Relaxed structures: SiGe

One point defect at a time was put into SiGe: Ge vacancy (site 1 of 4); Ge vacancy (site 4 of 4). The perfect cell has 32 atoms. Its lattice was held, and the atoms relaxed.

SiGe (P3m1), relaxed in PBEsol (GPAW):
{"group": "P3m1", "cell": {"a": 3.92, "c": 12.875}, "sites": [["Ge", "1a", 0, 0, 0.4077], ["Ge", "1a", 0, 0, 0.9083], ["Ge", "1b", "1/3", "2/3", 0.8408], ["Ge", "1c", "2/3", "1/3", 0.1568], ["Si", "1a", 0, 0, 0.0942], ["Si", "1a", 0, 0, 0.5947], ["Si", "1b", "1/3", "2/3", 0.6526], ["Si", "1c", "2/3", "1/3", 0.3449]]}

A neutral Ge vacancy (site 1 of 4) in SiGe (P3m1), 32-atom cell, relaxed in PBEsol (GPAW):
{"group": "P3m1", "cell": {"a": 7.84, "c": 12.875}, "sites": [["Ge", "1a", 0, 0, 0.9096], ["Ge", "1b", "1/3", "2/3", 0.8409], ["Ge", "1c", "2/3", "1/3", 0.1582], ["Ge", "3d", 0.0005, 0.5003, 0.4092], ["Ge", "3d", 0.1664, 0.3329, 0.1621], ["Ge", "3d", 0.3301, 0.165, 0.8375], ["Ge", "3d", 0.5006, 0.0013, 0.9077], ["Si", "1a", 0, 0, 0.0958], ["Si", "1a", 0, 0, 0.5697], ["Si", "1b", "1/3", "2/3", 0.652], ["Si", "1c", "2/3", "1/3", 0.3467], ["Si", "3d", 0.16, 0.3201, 0.3518], ["Si", "3d", 0.3244, 0.1622, 0.6466], ["Si", "3d", 0.5001, 0.0001, 0.0958], ["Si", "3d", 0.5008, 0.0015, 0.5958]]}

A neutral Ge vacancy (site 4 of 4) in SiGe (P3m1), 32-atom cell, relaxed in PBEsol (GPAW):
{"group": "P3m1", "cell": {"a": 7.84, "c": 12.875}, "sites": [["Ge", "1b", "1/3", "2/3", 0.4099], ["Ge", "1b", "1/3", "2/3", 0.9074], ["Ge", "1c", "2/3", "1/3", 0.8426], ["Ge", "3d", 0.0025, 0.5013, 0.1597], ["Ge", "3d", 0.1653, 0.3307, 0.8423], ["Ge", "3d", 0.3205, 0.1603, 0.4002], ["Ge", "3d", 0.3313, 0.1656, 0.9156], ["Si", "1a", 0, 0, 0.3092], ["Si", "1b", "1/3", "2/3", 0.0937], ["Si", "1b", "1/3", "2/3", 0.5973], ["Si", "1c", "2/3", "1/3", 0.6474], ["Si", "3d", 0.0001, 0.5, 0.3471], ["Si", "3d", 0.1657, 0.3315, 0.6529], ["Si", "3d", 0.3225, 0.1613, 0.1036], ["Si", "3d", 0.3297, 0.1649, 0.5906]]}
